Relaxed structures: SnGeSe2

In SnGeSe2, every Se atom was replaced by O, S or Te. Each began in the structure of SnGeSe2, and the atoms and the lattice relaxed within its symmetry.

SnGeO2 (Pmn21), relaxed in rev-vdW-DF2 (VASP):
{"group": "Pmn2_1", "cell": {"a": 3.208, "b": 11.075, "c": 4.083}, "sites": [["Ge", "2a", 0, 0.1044, 0.2161], ["O", "2a", 0, 0.4405, 0.0608], ["O", "2a", 0, 0.9563, 0.4696], ["Sn", "2a", 0, 0.6207, 0.2536]]}
